Relaxed structures: TaCo2

In TaCo2, every Co atom was replaced by Ni, Zn or Ir. Each began in the structure of TaCo2, and the atoms and the lattice relaxed within its symmetry.

TaCo2 (Fd-3m), spin-polarized, relaxed in r2SCAN+rVV10 (our DFT code):
{"group": "Fd-3m", "origin": 2, "cell": {"a": 6.733}, "sites": [["Co", "16c", 0, 0, 0], ["Ta", "8b", 0.125, 0.125, 0.625]]}

TaCo2 (Fd-3m), spin-polarized, relaxed in mBEEF (VASP):
{"group": "Fd-3m", "origin": 2, "cell": {"a": 6.7}, "sites": [["Co", "16c", 0, 0, 0], ["Ta", "8b", 0.125, 0.125, 0.625]]}

TaNi2 (Fd-3m), relaxed in r2SCAN (our DFT code):
{"group": "Fd-3m", "origin": 2, "cell": {"a": 6.714}, "sites": [["Ni", "16c", 0, 0, 0], ["Ta", "8b", 0.125, 0.125, 0.625]]}

TaNi2 (Fd-3m), relaxed in PBEsol (our DFT code):
{"group": "Fd-3m", "origin": 2, "cell": {"a": 6.69}, "sites": [["Ni", "16c", 0, 0, 0], ["Ta", "8b", 0.125, 0.125, 0.625]]}

TaNi2 (Fd-3m), relaxed in r2SCAN+rVV10 (our DFT code):
{"group": "Fd-3m", "origin": 2, "cell": {"a": 6.694}, "sites": [["Ni", "16c", 0, 0, 0], ["Ta", "8b", 0.125, 0.125, 0.625]]}

TaNi2 (Fd-3m), relaxed in mBEEF (VASP):
{"group": "Fd-3m", "origin": 2, "cell": {"a": 6.664}, "sites": [["Ni", "16c", 0, 0, 0], ["Ta", "8b", 0.125, 0.125, 0.625]]}

TaNi2 (Fd-3m), relaxed in HSE06 (our DFT code):
{"group": "Fd-3m", "origin": 2, "cell": {"a": 6.712}, "sites": [["Ni", "16c", 0, 0, 0], ["Ta", "8b", 0.125, 0.125, 0.625]]}

TaZn2 (Fd-3m), relaxed in r2SCAN (our DFT code):
{"group": "Fd-3m", "origin": 2, "cell": {"a": 7.039}, "sites": [["Ta", "8b", 0.125, 0.125, 0.625], ["Zn", "16c", 0, 0, 0]]}

TaZn2 (Fd-3m), relaxed in r2SCAN+rVV10 (our DFT code):
{"group": "Fd-3m", "origin": 2, "cell": {"a": 7.015}, "sites": [["Ta", "8b", 0.125, 0.125, 0.625], ["Zn", "16c", 0, 0, 0]]}

TaZn2 (Fd-3m), relaxed in mBEEF (VASP):
{"group": "Fd-3m", "origin": 2, "cell": {"a": 6.994}, "sites": [["Ta", "8b", 0.125, 0.125, 0.625], ["Zn", "16c", 0, 0, 0]]}

TaZn2 (Fd-3m), relaxed in HSE06 (our DFT code):
{"group": "Fd-3m", "origin": 2, "cell": {"a": 7.086}, "sites": [["Ta", "8b", 0.125, 0.125, 0.625], ["Zn", "16c", 0, 0, 0]]}

TaIr2 (Fd-3m), unstable to distortion according to a learned potential, relaxed in r2SCAN+rVV10 (our DFT code):
{"group": "Fd-3m", "origin": 2, "cell": {"a": 7.226}, "sites": [["Ir", "16c", 0, 0, 0], ["Ta", "8b", 0.125, 0.125, 0.625]]}

TaIr2 (Fd-3m), unstable to distortion according to a learned potential, relaxed in mBEEF (VASP):
{"group": "Fd-3m", "origin": 2, "cell": {"a": 7.155}, "sites": [["Ir", "16c", 0, 0, 0], ["Ta", "8b", 0.125, 0.125, 0.625]]}

TaIr2 (Fd-3m), unstable to distortion according to a learned potential, relaxed in HSE06 (our DFT code):
{"group": "Fd-3m", "origin": 2, "cell": {"a": 7.222}, "sites": [["Ir", "16c", 0, 0, 0], ["Ta", "8b", 0.125, 0.125, 0.625]]}

TaIr2 (Fd-3m), held on the lattice of TaCo2, relaxed in r2SCAN (our DFT code):
{"group": "Fd-3m", "origin": 2, "cell": {"a": 6.754}, "sites": [["Ir", "16c", 0, 0, 0], ["Ta", "8b", 0.125, 0.125, 0.625]]}

TaIr2 (Fd-3m), held on the lattice of TaCo2, relaxed in PBEsol (our DFT code):
{"group": "Fd-3m", "origin": 2, "cell": {"a": 6.643}, "sites": [["Ir", "16c", 0, 0, 0], ["Ta", "8b", 0.125, 0.125, 0.625]]}

TaIr2 (Fd-3m), held on the lattice of TaCo2, relaxed in r2SCAN+rVV10 (our DFT code):
{"group": "Fd-3m", "origin": 2, "cell": {"a": 6.733}, "sites": [["Ir", "16c", 0, 0, 0], ["Ta", "8b", 0.125, 0.125, 0.625]]}

TaIr2 (Fd-3m), held on the lattice of TaCo2, relaxed in mBEEF (VASP):
{"group": "Fd-3m", "origin": 2, "cell": {"a": 6.7}, "sites": [["Ir", "16c", 0, 0, 0], ["Ta", "8b", 0.125, 0.125, 0.625]]}

TaIr2 (Fd-3m), held on the lattice of TaCo2, relaxed in HSE06 (our DFT code):
{"group": "Fd-3m", "origin": 2, "cell": {"a": 6.876}, "sites": [["Ir", "16c", 0, 0, 0], ["Ta", "8b", 0.125, 0.125, 0.625]]}
